Relaxed structures: Ag6InSn

In Ag6InSn, a fraction x of the Ag atoms was replaced by Au. Every composition used one cell of 16 atoms with 12 of these sites, and the atoms and the lattice relaxed.

Au6InSn (P4/mmm), relaxed in PBEsol (VASP) (doubtful: the k-mesh, or the interpolation on it, may be too coarse):
{"group": "P4/mmm", "cell": {"a": 4.18, "c": 8.337}, "sites": [["Au", "1c", 0.5, 0.5, 0], ["Au", "1d", 0.5, 0.5, 0.5], ["Au", "4i", 0, 0.5, 0.2531], ["In", "1b", 0, 0, 0.5], ["Sn", "1a", 0, 0, 0]]}
